Relaxed structures from a DFT study of Sc on Si's site in Si3N4 (P31c)

They can include metastable forms and reference structures, such as a clean host or a free molecule. Learned potentials proposed many of the starting structures, and made any amorphous part.

A periodic cell (N48ScSi35, charge -3), relaxed in r2SCAN:
84
Lattice="3.8763 -6.7139 5.6197 -7.7525 0 5.6197 -3.8763 -6.7139 -5.6197" pbc="T T T"
N -3.89 -6.808 -3.929
N -2.571 -4.707 -2.702
N -2.696 -8.901 -2.615
N -6.331 -6.72 -2.551
N -5.053 -9.352 -1.315
N -8.726 -6.379 -1.283
N -1.023 -6.375 -1.275
N -1.151 -2.668 -1.295
Si -3.58 -8.415 -1.177
N -3.901 -6.694 -1.19
Si -2.571 -5.586 -1.233
Si -5.518 -6.116 -1.141
N -5.702 -4.399 -1.139
Sc -1.249 -10.107 -0.024
Si -6.174 -9.6 -0.018
Si -7.962 -7.258 -0.004
Si -0.177 -7.211 0.002
Si -5.253 -3.25 0.04
Si -2.32 -2.897 -0.032
N -2.793 -8.754 0.246
N -6.327 -6.748 0.241
N -2.707 -4.582 0.179
Si 0.14 -11.775 1.468
N -5.586 -9.024 1.53
N -8.775 -7.051 1.528
N -1.074 -7.001 1.493
N -1.727 -2.368 1.531
Si -10.316 -7.871 1.642
Si -2.589 -7.817 1.618
Si -3.571 -5.004 1.629
N -5.021 -4.056 1.555
Si -5.515 -7.289 1.667
N -3.912 -6.679 1.678
Si -1.644 -0.65 1.701
N -0.963 -10.59 1.963
N -0.053 -4.533 2.399
N -3.821 -11.168 2.481
N -7.728 -4.474 2.463
Si 1.516 -3.89 2.693
Si -4.064 -12.853 2.794
Si -5.184 -10.149 2.793
Si -0.178 -6.247 2.802
Si -7.995 -6.149 2.808
Si -6.182 -3.807 2.799
Si -9.128 -3.477 2.756
Si -1.356 -3.494 2.787
Si -2.268 -10.459 2.914
N -6.457 -11.316 2.993
N 1.321 -6.912 3.037
N -6.339 -6.679 3.043
N -2.662 -4.601 3.028
N -6.526 -2.125 3.025
N -2.694 -8.78 3.053
N 2.146 -4.565 4.036
N -4.965 -9.346 4.319
N -1.036 -6.394 4.346
N -5.553 -4.376 4.31
Si -6.383 -12.288 4.44
Si -2.558 -5.586 4.448
Si -7.45 -1.704 4.435
Si -3.558 -8.376 4.466
N -3.888 -6.685 4.479
Si -5.514 -6.106 4.471
Si 2.545 -5.865 4.993
N -7.539 -8.773 5.161
N -0.022 -8.961 5.298
N -3.864 -2.222 5.264
Si -6.119 -9.562 5.596
Si -0.202 -7.263 5.591
Si -5.213 -3.254 5.574
N -6.466 -11.245 5.804
N -2.664 -4.567 5.83
N -6.505 -2.134 5.819
N -2.629 -8.779 5.857
N 1.417 -6.816 5.908
N -6.31 -6.594 5.89
N -5.47 -9.029 7.112
N -5.021 -4.059 7.078
N -1.016 -7.003 7.15
Si -2.566 -7.794 7.278
Si -5.544 -7.284 7.322
N -3.884 -6.687 7.288
Si -3.576 -4.996 7.264
N -3.776 -6.734 10.082

A periodic cell (N48ScSi35, charge +1), relaxed in HSE06:
84
Lattice="3.8763 -6.7139 5.6197 -7.7525 0 5.6197 -3.8763 -6.7139 -5.6197" pbc="T T T"
N -3.86 -6.676 -4.005
N -2.664 -8.841 -2.639
N -6.342 -6.684 -2.574
N -2.655 -4.537 -2.611
N -1.749 -11.227 -1.396
N -1.171 -6.452 -1.32
N -8.778 -6.347 -1.265
N -4.888 -9.409 -1.212
Si -3.5 -8.326 -1.227
N -3.922 -6.666 -1.196
Si -2.631 -5.524 -1.206
N -5.605 -4.388 -1.154
N -1.146 -2.606 -1.249
Si -5.541 -6.123 -1.142
Si -6.158 -9.589 -0.002
Si -0.884 -7.566 -0.048
Si -7.986 -7.262 -0.006
Si -2.284 -2.877 0.025
N -2.406 -8.585 0.131
Si -5.198 -3.249 0.078
N -6.342 -6.759 0.221
N -2.694 -4.553 0.217
Sc -2.724 -10.835 0.304
N -5.49 -9.025 1.516
N -8.779 -7.009 1.519
N -1.667 -2.268 1.549
Si 0.268 -11.657 1.62
Si -10.308 -7.812 1.608
Si -5.521 -7.283 1.641
N -1.115 -6.969 1.558
N -5.025 -4.078 1.588
Si -1.613 -0.527 1.65
N -1.235 -10.884 1.658
Si -2.604 -7.789 1.722
N -3.911 -6.682 1.674
Si -3.555 -4.988 1.664
N -3.819 -11.17 2.4
N 0.02 -4.48 2.413
N -7.745 -4.519 2.579
Si -4.101 -12.869 2.821
Si -5.195 -10.15 2.805
Si -7.996 -6.201 2.84
Si -0.206 -6.16 2.764
Si 1.588 -3.827 2.763
Si -1.291 -3.434 2.794
Si -2.242 -10.522 2.95
Si -6.18 -3.854 2.853
Si -9.067 -3.459 2.852
N -6.476 -11.297 3.005
N 1.387 -6.817 2.979
N -6.351 -6.729 3.023
N -2.599 -4.561 3.031
N -6.525 -2.156 3.04
N -2.649 -8.844 3.053
N -4.915 -9.413 4.345
N -0.981 -6.348 4.344
Si 2.26 -6.199 4.34
N -3.84 -6.705 4.443
Si -5.502 -6.205 4.426
Si -2.538 -5.567 4.442
N -5.567 -4.459 4.381
Si -6.46 -12.257 4.451
Si -3.52 -8.403 4.481
Si -7.413 -1.707 4.455
N 0.025 -8.925 5.345
N -3.849 -2.236 5.281
N -7.114 -8.246 5.372
Si -6.045 -9.58 5.646
Si -0.232 -7.249 5.625
Si -5.199 -3.284 5.604
N -6.271 -7.064 5.741
N -6.63 -11.185 5.793
N 1.401 -6.602 5.846
N -2.63 -4.564 5.838
N -6.463 -2.105 5.818
N -2.582 -8.788 5.858
N -5.012 -4.1 7.123
N -5.399 -9.091 7.171
N -1.027 -6.989 7.161
Si -2.55 -7.827 7.291
Si -5.472 -7.382 7.262
N -3.873 -6.705 7.272
Si -3.545 -5.009 7.25
N -3.858 -6.723 10.056

A periodic cell (N48ScSi35, net moment 1 μB), relaxed in HSE06:
84
Lattice="3.8763 -6.7139 5.6197 -7.7525 0 5.6197 -3.8763 -6.7139 -5.6197" pbc="T T T"
N -3.856 -6.68 -4.013
N -2.647 -8.835 -2.641
N -6.349 -6.695 -2.58
N -2.66 -4.545 -2.619
N -1.64 -11.228 -1.428
N -8.784 -6.355 -1.267
N -1.158 -6.432 -1.311
N -4.895 -9.4 -1.2
Si -3.471 -8.351 -1.212
N -3.923 -6.676 -1.202
Si -5.538 -6.122 -1.158
Si -2.638 -5.531 -1.214
N -5.615 -4.388 -1.172
N -1.139 -2.621 -1.25
Si -6.159 -9.585 0.004
Si -0.895 -7.557 -0.037
Si -7.987 -7.26 -0.012
Si -2.281 -2.881 0.026
N -2.393 -8.53 0.144
Si -5.205 -3.26 0.062
Sc -2.894 -10.875 0.24
N -6.341 -6.755 0.217
N -2.694 -4.559 0.216
N -5.52 -9.019 1.533
N -8.769 -7.009 1.519
Si 0.232 -11.645 1.614
N -1.241 -10.876 1.638
Si -10.305 -7.81 1.608
Si -5.522 -7.278 1.642
N -1.111 -6.951 1.575
N -5.023 -4.081 1.58
N -1.663 -2.273 1.551
Si -1.612 -0.521 1.64
Si -2.6 -7.791 1.724
N -3.913 -6.679 1.686
Si -3.551 -4.99 1.665
N -3.841 -11.166 2.435
N 0.037 -4.472 2.457
N -7.744 -4.516 2.564
Si -4.1 -12.857 2.821
Si -5.199 -10.148 2.819
Si -7.998 -6.195 2.844
Si -0.191 -6.156 2.775
Si -6.18 -3.857 2.844
Si 1.624 -3.825 2.8
Si -9.077 -3.469 2.849
Si -1.282 -3.427 2.806
Si -2.243 -10.523 2.902
N -6.48 -11.297 3.005
N 1.389 -6.83 2.988
N -6.351 -6.719 3.026
N -2.593 -4.559 3.034
N -6.523 -2.161 3.036
N -2.654 -8.84 3.06
Si 2.279 -6.174 4.338
N -4.932 -9.394 4.355
N -3.834 -6.7 4.449
N -0.974 -6.343 4.358
Si -5.498 -6.204 4.429
Si -2.533 -5.564 4.447
N -5.566 -4.458 4.371
Si -6.468 -12.26 4.45
Si -3.524 -8.404 4.48
Si -7.409 -1.714 4.455
N 0.022 -8.939 5.342
N -3.849 -2.234 5.277
N -7.122 -8.237 5.384
Si -0.216 -7.262 5.625
Si -5.2 -3.282 5.598
Si -6.062 -9.581 5.652
N -6.266 -7.06 5.746
N -6.618 -11.194 5.798
N 1.416 -6.646 5.823
N -2.628 -4.562 5.844
N -6.464 -2.111 5.821
N -2.585 -8.792 5.859
N -5.018 -4.098 7.104
N -5.405 -9.091 7.175
N -1.021 -6.994 7.159
Si -2.546 -7.826 7.29
Si -5.472 -7.379 7.27
N -3.87 -6.707 7.273
Si -3.556 -5.005 7.257
N -3.848 -6.741 10.058

A periodic cell (N48ScSi35, charge -1), relaxed in HSE06:
84
Lattice="3.8763 -6.7139 5.6197 -7.7525 0 5.6197 -3.8763 -6.7139 -5.6197" pbc="T T T"
N -3.857 -6.748 -3.973
N -2.676 -8.891 -2.59
N -6.345 -6.699 -2.575
N -2.571 -4.612 -2.592
N -5.044 -9.333 -1.294
N -8.799 -6.383 -1.253
N -1.021 -6.366 -1.264
N -1.152 -2.634 -1.273
Si -3.579 -8.397 -1.165
N -3.889 -6.678 -1.196
Si -5.519 -6.119 -1.153
Si -2.555 -5.578 -1.157
N -5.645 -4.393 -1.183
Sc -1.271 -10.083 -0.063
Si -6.173 -9.588 -0.002
Si -7.978 -7.255 0.01
Si -0.185 -7.205 0.003
Si -5.235 -3.258 0.032
Si -2.308 -2.881 0.005
N -2.751 -8.741 0.241
N -6.333 -6.742 0.232
N -2.683 -4.565 0.225
N -5.581 -9.021 1.546
N -8.777 -7.024 1.548
N -1.052 -7.014 1.516
N -1.686 -2.312 1.534
Si -2.588 -7.823 1.632
N -5.022 -4.066 1.553
Si -1.628 -0.571 1.649
Si 0.306 -11.752 1.701
Si -10.302 -7.864 1.654
Si -5.512 -7.285 1.662
N -3.9 -6.681 1.686
Si -3.567 -4.999 1.657
N -1.149 -10.938 1.757
N -0.03 -4.513 2.439
N -3.878 -11.186 2.509
N -7.732 -4.475 2.487
Si 1.544 -3.876 2.73
Si -4.105 -12.863 2.829
Si -5.219 -10.154 2.814
Si -7.975 -6.154 2.825
Si -0.238 -6.202 2.802
Si -6.172 -3.819 2.806
Si -1.344 -3.451 2.801
Si -9.076 -3.437 2.8
Si -2.312 -10.539 2.878
N -6.505 -11.313 3.024
N -2.659 -8.834 3.039
N 1.341 -6.882 3.019
N -6.33 -6.677 3.048
N -2.632 -4.593 3.038
N -6.545 -2.137 3.029
N 2.193 -4.615 4.082
N -4.978 -9.366 4.348
N -5.541 -4.381 4.32
N -1.032 -6.403 4.353
Si 2.219 -6.253 4.372
Si -6.48 -12.301 4.454
Si -3.544 -8.406 4.457
N -3.873 -6.705 4.476
Si -5.498 -6.11 4.466
Si -2.558 -5.582 4.46
Si -7.428 -1.723 4.461
N -7.573 -8.776 5.19
N -0.006 -8.95 5.321
N -3.863 -2.216 5.289
Si -6.158 -9.572 5.6
Si -0.228 -7.264 5.631
Si -5.2 -3.259 5.587
N -6.667 -11.251 5.818
N 1.425 -6.761 5.828
N -2.668 -4.562 5.84
N -6.485 -2.121 5.834
N -2.617 -8.792 5.855
N -6.312 -6.604 5.89
N -5.504 -9.04 7.124
N -5.031 -4.073 7.093
Si -5.513 -7.304 7.249
N -1.031 -7.005 7.168
Si -2.566 -7.814 7.279
N -3.886 -6.698 7.289
Si -3.577 -4.994 7.264
N -3.878 -6.759 10.072

A periodic cell (N48ScSi35, charge -2, net moment 1 μB), relaxed in HSE06:
84
Lattice="3.8763 -6.7139 5.6197 -7.7525 0 5.6197 -3.8763 -6.7139 -5.6197" pbc="T T T"
N -3.879 -6.748 -3.978
N -2.717 -8.876 -2.63
N -6.351 -6.703 -2.563
N -2.556 -4.653 -2.613
N -5.043 -9.342 -1.295
N -8.791 -6.375 -1.252
N -1.022 -6.379 -1.255
N -1.157 -2.647 -1.273
Si -3.562 -8.415 -1.159
N -3.893 -6.689 -1.19
Si -2.558 -5.589 -1.167
Si -5.521 -6.121 -1.146
N -5.692 -4.4 -1.136
Sc -1.217 -10.226 -0.052
Si -6.172 -9.587 -0.003
Si -7.977 -7.249 0.008
Si -0.192 -7.239 0.012
Si -5.252 -3.256 0.047
Si -2.321 -2.882 -0.001
N -2.734 -8.776 0.235
N -6.331 -6.749 0.242
N -2.693 -4.568 0.218
N -5.59 -9.021 1.549
N -8.781 -7.028 1.543
N -1.047 -7.028 1.529
N -1.71 -2.31 1.532
Si -10.321 -7.847 1.634
Si -2.581 -7.849 1.617
N -5.023 -4.069 1.56
Si 0.267 -11.752 1.669
Si -5.511 -7.286 1.67
N -3.895 -6.69 1.683
Si -3.568 -5.008 1.653
Si -1.646 -0.567 1.651
N -1.09 -10.834 1.889
N -0.06 -4.515 2.4
N -3.872 -11.176 2.519
N -7.735 -4.48 2.484
Si 1.509 -3.844 2.657
Si -4.103 -12.853 2.831
Si -5.218 -10.149 2.822
Si -7.987 -6.158 2.83
Si -0.221 -6.208 2.811
Si -6.181 -3.823 2.802
Si -9.091 -3.452 2.797
Si -1.356 -3.449 2.795
Si -2.31 -10.511 2.92
N -6.503 -11.307 3.025
N -2.648 -4.587 3.04
N -6.549 -2.143 3.022
N -2.682 -8.814 3.055
N 1.353 -6.864 3.077
N -6.335 -6.677 3.054
N 2.182 -4.567 3.964
N -5.553 -4.381 4.314
N -4.98 -9.352 4.351
N -1.042 -6.394 4.355
Si -7.442 -1.716 4.446
Si -6.475 -12.294 4.464
Si -3.556 -8.388 4.465
N -3.886 -6.69 4.486
Si -5.514 -6.11 4.484
Si 2.262 -6.139 4.465
Si -2.566 -5.574 4.461
N -7.572 -8.795 5.188
N -0.024 -8.955 5.319
N -3.858 -2.207 5.267
Si -6.155 -9.562 5.613
Si -0.241 -7.265 5.63
Si -5.2 -3.241 5.558
N -6.614 -11.241 5.83
N -2.67 -4.557 5.843
N -6.487 -2.111 5.814
N -2.626 -8.779 5.862
N 1.392 -6.754 5.851
N -6.322 -6.609 5.909
N -5.506 -9.028 7.143
N -5.035 -4.054 7.052
N -1.04 -6.999 7.174
Si -2.578 -7.801 7.286
Si -5.529 -7.29 7.296
N -3.896 -6.684 7.293
Si -3.591 -4.98 7.271
N -3.86 -6.757 10.054

A periodic cell (N48ScSi35, charge -3), relaxed in HSE06:
84
Lattice="3.8763 -6.7139 5.6197 -7.7525 0 5.6197 -3.8763 -6.7139 -5.6197" pbc="T T T"
N -3.745 -6.724 -3.992
Si -5.111 -7.594 -3.284
N -2.537 -8.91 -2.624
N -2.583 -4.555 -2.613
N -6.333 -6.628 -2.503
Si -3.797 -8.301 -1.442
N -8.784 -6.382 -1.281
N -1.023 -6.321 -1.288
N -1.139 -2.612 -1.269
Si -2.551 -5.495 -1.155
N -5.703 -4.301 -1.194
N -3.902 -6.499 -1.107
Si -5.527 -6.005 -1.099
Sc -1.425 -10.012 -0.137
Si -6.157 -9.672 0.012
Si -7.947 -7.256 -0.03
Si -0.219 -7.207 -0.026
Si -5.242 -3.2 0.019
Si -2.307 -2.784 0.036
N -2.857 -8.62 0.076
N -6.333 -6.703 0.247
N -2.652 -4.494 0.233
N -5.614 -9.025 1.549
Si -2.65 -7.81 1.521
N -8.71 -7.019 1.516
N -1.081 -7.023 1.486
N -5.031 -4.044 1.525
Si -10.216 -7.859 1.636
Si -3.574 -4.987 1.618
N -1.71 -2.382 1.599
Si 0.296 -11.733 1.664
N -1.142 -10.865 1.708
Si -5.528 -7.285 1.654
N -3.936 -6.658 1.683
N -0.012 -4.559 2.411
N -3.888 -11.174 2.475
N -7.735 -4.449 2.471
Si 1.557 -3.889 2.711
Si -4.069 -12.86 2.794
Si -2.32 -10.511 2.829
Si -5.231 -10.158 2.804
Si -0.245 -6.239 2.79
Si -7.973 -6.13 2.805
Si -6.174 -3.803 2.784
Si -1.351 -3.556 2.825
Si -9.083 -3.406 2.796
N -6.511 -11.316 3.012
N -2.715 -8.813 2.965
N 1.339 -6.892 2.995
N -6.341 -6.668 3.042
N -2.661 -4.659 3.023
N -6.542 -2.126 3.007
N 2.239 -4.633 4.04
N -5.001 -9.364 4.333
N -1.056 -6.431 4.332
N -5.541 -4.377 4.293
Si -6.474 -12.305 4.445
Si -3.562 -8.406 4.418
Si 2.198 -6.271 4.409
N -1.119 -2.916 4.419
N -3.904 -6.718 4.469
Si -5.512 -6.107 4.455
Si -2.57 -5.62 4.452
Si -7.417 -1.7 4.452
N -7.614 -8.789 5.181
N -0.018 -8.92 5.311
N -3.825 -2.23 5.271
Si -6.191 -9.575 5.584
Si -0.156 -7.216 5.63
Si -5.177 -3.26 5.561
N -6.625 -11.253 5.804
N -2.643 -8.768 5.832
N 1.434 -6.765 5.801
N -2.715 -4.62 5.848
N -6.44 -2.104 5.798
N -6.334 -6.615 5.863
N -5.514 -9.033 7.099
N -5.042 -4.101 7.052
Si -5.531 -7.303 7.232
N -1.028 -6.997 7.156
Si -2.562 -7.796 7.258
N -3.904 -6.711 7.284
Si -3.604 -5.017 7.271
N -3.865 -6.751 10.047

A periodic cell (N48ScSi35, net moment 1 μB), relaxed in HSE06:
84
Lattice="3.8763 -6.7139 5.6197 -7.7525 0 5.6197 -3.8763 -6.7139 -5.6197" pbc="T T T"
N -3.858 -6.75 -3.971
N -2.663 -8.896 -2.584
N -6.343 -6.698 -2.575
N -2.573 -4.615 -2.589
N -5.043 -9.338 -1.296
N -8.8 -6.381 -1.254
N -1.022 -6.374 -1.271
N -1.152 -2.632 -1.265
Si -3.585 -8.4 -1.171
N -3.893 -6.684 -1.195
Si -5.523 -6.121 -1.151
Si -2.571 -5.58 -1.155
N -5.639 -4.394 -1.185
Sc -1.327 -10.122 -0.071
Si -6.175 -9.589 -0.007
Si -7.98 -7.255 0.007
Si -0.183 -7.1 0.03
Si -5.237 -3.258 0.032
Si -2.311 -2.884 0.01
N -2.744 -8.744 0.233
N -6.336 -6.737 0.237
N -2.679 -4.571 0.228
N -5.578 -9.02 1.541
N -8.78 -7.021 1.546
N -1.041 -7.035 1.527
N -1.686 -2.315 1.536
Si -2.603 -7.834 1.631
N -5.025 -4.069 1.55
Si 0.304 -11.76 1.707
N -1.14 -10.918 1.747
Si -10.3 -7.866 1.654
Si -5.514 -7.286 1.66
N -3.9 -6.684 1.686
Si -3.571 -5 1.659
Si -1.629 -0.576 1.653
N -0.035 -4.521 2.435
N -3.876 -11.187 2.512
N -7.733 -4.47 2.486
Si 1.538 -3.881 2.717
Si -4.102 -12.868 2.83
Si -5.222 -10.162 2.794
Si -0.234 -6.202 2.825
Si -7.974 -6.149 2.811
Si -6.17 -3.81 2.802
Si -1.349 -3.454 2.8
Si -9.076 -3.442 2.823
Si -2.309 -10.543 2.882
N -6.515 -11.303 3.028
N -2.664 -8.838 3.039
N 1.34 -6.891 3.021
N -2.63 -4.602 3.036
N -6.553 -2.135 3.027
N -6.34 -6.697 3.059
N 2.19 -4.623 4.075
N -5.002 -9.348 4.332
N -5.542 -4.376 4.313
Si -6.479 -12.31 4.445
N -1.035 -6.409 4.358
Si 2.219 -6.268 4.376
Si -3.539 -8.394 4.454
N -3.876 -6.702 4.476
Si -5.491 -6.097 4.457
Si -2.557 -5.58 4.462
Si -7.426 -1.724 4.466
N -0.008 -8.952 5.323
N -7.554 -8.756 5.28
N -3.863 -2.215 5.288
Si -6.081 -9.623 5.625
Si -0.227 -7.267 5.637
Si -5.198 -3.257 5.584
N -6.668 -11.252 5.818
N 1.425 -6.759 5.832
N -2.666 -4.562 5.841
N -6.485 -2.124 5.838
N -2.628 -8.798 5.853
N -6.304 -6.58 5.892
N -5.522 -9.038 7.136
N -5.032 -4.077 7.09
N -1.032 -7.005 7.169
Si -2.563 -7.814 7.278
Si -5.507 -7.287 7.254
N -3.884 -6.697 7.288
Si -3.577 -4.992 7.26
N -3.879 -6.759 10.074

A periodic cell (N48ScSi35, charge -5), relaxed in HSE06:
84
Lattice="3.8763 -6.7139 5.6197 -7.7525 0 5.6197 -3.8763 -6.7139 -5.6197" pbc="T T T"
Si -5.454 -6.933 -3.994
N -3.712 -6.883 -3.992
Si -3.515 -5.199 -3.922
N -2.613 -8.908 -2.566
N -2.604 -4.641 -2.571
N -6.406 -6.798 -2.506
N -1.662 -11.284 -1.437
N -5.014 -9.308 -1.298
N -1.068 -6.404 -1.266
N -5.619 -4.327 -1.273
Si -3.555 -8.367 -1.174
N -3.918 -6.653 -1.226
N -8.79 -6.35 -1.244
Si -5.539 -6.051 -1.2
N -1.131 -2.646 -1.222
Si -2.581 -5.578 -1.13
Si -6.129 -9.559 0.001
Si -7.935 -7.227 -0.007
Si -5.29 -3.221 -0.016
Si -0.233 -7.187 0.062
Si -2.307 -2.805 0.061
N -2.762 -8.676 0.23
N -6.311 -6.681 0.235
N -2.672 -4.525 0.227
Sc -1.323 -10.132 0.265
N -5.042 -4.058 1.517
N -1.675 -2.205 1.541
N -5.58 -8.995 1.558
N -8.71 -7.059 1.554
N -1.1 -6.986 1.567
Si -3.56 -4.99 1.648
N -1.304 -11.717 1.733
Si -10.205 -7.955 1.658
Si -5.471 -7.253 1.665
N -3.878 -6.658 1.667
Si -2.58 -7.961 1.771
N -3.82 -11.184 2.407
N -7.741 -4.486 2.543
N -0.003 -4.467 2.456
Si -2.226 -10.35 2.712
Si -4.08 -12.826 2.823
Si -5.134 -10.173 2.812
Si -0.162 -6.188 2.763
Si 1.593 -3.89 2.79
Si -6.176 -3.789 2.785
Si -1.325 -3.37 2.759
N 1.436 -6.829 2.869
Si -7.964 -6.175 2.856
Si -9.112 -3.468 2.877
N -6.466 -11.331 2.984
N -2.614 -4.512 3.005
N -6.531 -2.115 3.044
N -6.321 -6.678 3.063
N -3.029 -8.733 3.24
N -0.999 -6.359 4.327
Si 2.23 -6.247 4.274
N -5.532 -4.322 4.288
Si -6.48 -12.262 4.449
N -5.03 -9.662 4.411
Si -2.533 -5.527 4.411
N -3.893 -6.52 4.468
Si -5.526 -6.05 4.493
Si -7.419 -1.713 4.474
Si -3.942 -8.31 4.772
N -0.028 -8.941 5.309
N -7.617 -8.787 5.342
N -3.825 -2.194 5.282
Si -0.223 -7.25 5.6
Si -5.152 -3.259 5.575
Si -6.165 -9.575 5.666
N 1.432 -6.814 5.719
N -2.62 -4.522 5.823
N -6.432 -2.143 5.816
N -6.695 -11.277 5.856
N -2.647 -8.781 5.91
N -6.47 -6.372 5.891
Si -5.383 -7.424 6.873
N -4.987 -4.052 7.104
N -0.997 -6.994 7.161
Si -3.535 -4.997 7.239
N -5.615 -9.139 7.256
Si -2.531 -7.79 7.29
N -3.829 -6.672 7.293
N -3.858 -6.752 10.062

A periodic cell (N48ScSi35, charge -4, net moment 1 μB), relaxed in HSE06:
84
Lattice="3.8763 -6.7139 5.6197 -7.7525 0 5.6197 -3.8763 -6.7139 -5.6197" pbc="T T T"
Si -5.443 -6.947 -3.964
N -3.691 -6.811 -4.005
N -2.635 -8.894 -2.586
N -2.59 -4.589 -2.583
N -6.429 -6.854 -2.475
N -1.681 -11.29 -1.443
N -5.01 -9.325 -1.282
N -8.803 -6.406 -1.255
N -1.029 -6.354 -1.261
N -5.607 -4.347 -1.278
N -1.15 -2.615 -1.263
Si -3.548 -8.36 -1.185
N -3.902 -6.643 -1.229
Si -5.537 -6.071 -1.208
Si -2.569 -5.547 -1.153
Si -6.129 -9.573 0.01
Si -7.931 -7.249 -0.011
Si -0.231 -7.239 0.017
Si -5.27 -3.259 -0.021
Si -2.304 -2.794 0.053
N -2.73 -8.654 0.205
N -6.309 -6.692 0.233
N -2.666 -4.519 0.231
Sc -1.278 -10.154 0.282
N -1.066 -6.98 1.537
N -5.043 -4.058 1.528
N -1.665 -2.223 1.547
N -5.572 -8.994 1.563
Si -10.221 -7.912 1.649
N -8.693 -7.071 1.551
Si -3.56 -4.976 1.644
N -1.405 -11.851 1.723
Si 0.292 -11.761 1.687
Si -2.576 -7.878 1.673
Si -5.484 -7.25 1.657
N -3.883 -6.646 1.686
N -3.845 -11.165 2.521
N -7.748 -4.461 2.501
N -0.018 -4.476 2.466
Si -2.142 -10.442 2.634
Si -4.08 -12.84 2.842
Si -5.155 -10.129 2.848
Si -7.972 -6.152 2.831
Si -0.243 -6.163 2.8
Si 1.575 -3.869 2.81
Si -6.18 -3.806 2.793
Si -9.106 -3.419 2.816
Si -1.341 -3.377 2.776
N -6.472 -11.305 3.023
N 1.349 -6.821 2.997
N -6.321 -6.65 3.05
N -2.631 -4.551 3.035
N -6.544 -2.126 3.033
N -2.85 -8.742 3.107
N -5.541 -4.362 4.314
N -5.048 -9.348 4.406
N -1.044 -6.384 4.35
Si 2.218 -6.218 4.376
Si -6.465 -12.302 4.451
Si -3.632 -8.372 4.513
N -3.904 -6.646 4.541
Si -5.518 -6.086 4.479
Si -2.566 -5.556 4.45
Si -7.423 -1.712 4.475
N -7.635 -8.8 5.214
N -0.039 -8.951 5.321
N -3.827 -2.222 5.296
Si -6.236 -9.59 5.648
Si -0.238 -7.271 5.623
Si -5.164 -3.266 5.594
N 1.415 -6.866 5.741
N -6.597 -11.29 5.819
N -2.653 -4.544 5.844
N -6.442 -2.145 5.814
N -2.647 -8.784 5.873
N -6.343 -6.604 5.882
N -5.501 -9.017 7.139
N -5.017 -4.074 7.118
Si -5.522 -7.285 7.241
N -1.038 -6.981 7.162
Si -2.56 -7.8 7.283
N -3.886 -6.683 7.295
Si -3.55 -4.981 7.277
N -3.876 -6.75 10.056

A periodic cell (N48ScSi35, charge +1), relaxed in DD-RSH-CAM:
84
Lattice="3.8763 -6.7139 5.6197 -7.7525 0 5.6197 -3.8763 -6.7139 -5.6197" pbc="T T T"
N -3.858 -6.679 -4.008
N -2.675 -8.845 -2.644
N -6.339 -6.674 -2.578
N -2.643 -4.546 -2.614
N -1.761 -11.237 -1.403
N -1.173 -6.454 -1.319
N -8.776 -6.347 -1.263
N -4.893 -9.406 -1.212
Si -3.503 -8.324 -1.23
N -3.921 -6.665 -1.2
Si -2.631 -5.526 -1.207
N -5.606 -4.387 -1.151
N -1.148 -2.605 -1.247
Si -5.539 -6.122 -1.144
Si -6.16 -9.589 0.003
Si -0.882 -7.559 -0.043
Si -7.985 -7.263 -0.002
Si -2.287 -2.877 0.028
N -2.406 -8.575 0.128
Si -5.198 -3.247 0.081
N -6.339 -6.766 0.215
N -2.705 -4.55 0.212
Sc -2.701 -10.831 0.312
N -5.493 -9.024 1.519
N -8.777 -7.009 1.522
Si 0.274 -11.661 1.623
Si -10.306 -7.814 1.606
Si -5.521 -7.282 1.639
N -1.118 -6.972 1.562
N -5.027 -4.077 1.589
N -1.667 -2.27 1.55
Si -1.611 -0.528 1.649
N -1.228 -10.892 1.676
Si -2.607 -7.786 1.72
N -3.912 -6.682 1.671
Si -3.558 -4.988 1.661
N -3.818 -11.169 2.407
N 0.014 -4.484 2.423
N -7.745 -4.517 2.592
Si -4.1 -12.868 2.822
Si -5.193 -10.149 2.806
Si -7.996 -6.198 2.843
Si -0.208 -6.162 2.767
Si 1.581 -3.833 2.761
Si -1.293 -3.438 2.796
Si -6.181 -3.854 2.856
Si -9.066 -3.459 2.853
N -6.468 -11.304 3
Si -2.242 -10.523 2.955
N -2.66 -8.848 3.047
N 1.388 -6.812 2.969
N -6.348 -6.718 3.018
N -2.595 -4.57 3.026
N -6.536 -2.158 3.034
N -4.919 -9.408 4.345
N -0.982 -6.353 4.346
Si 2.258 -6.203 4.334
Si -6.46 -12.257 4.449
N -3.838 -6.707 4.438
Si -5.498 -6.205 4.421
Si -2.538 -5.569 4.44
N -5.564 -4.456 4.38
Si -3.52 -8.403 4.478
Si -7.414 -1.705 4.452
N -3.849 -2.236 5.298
N 0.024 -8.924 5.36
N -7.11 -8.235 5.379
Si -6.048 -9.574 5.647
Si -0.231 -7.25 5.629
Si -5.198 -3.284 5.607
N -6.256 -7.067 5.738
N -6.635 -11.181 5.79
N 1.404 -6.607 5.843
N -2.64 -4.562 5.831
N -6.457 -2.099 5.812
N -2.577 -8.782 5.853
N -5.014 -4.101 7.124
N -5.404 -9.092 7.173
N -1.026 -6.989 7.164
Si -3.546 -5.01 7.248
Si -2.55 -7.826 7.289
Si -5.469 -7.383 7.259
N -3.871 -6.706 7.27
N -3.86 -6.723 10.052
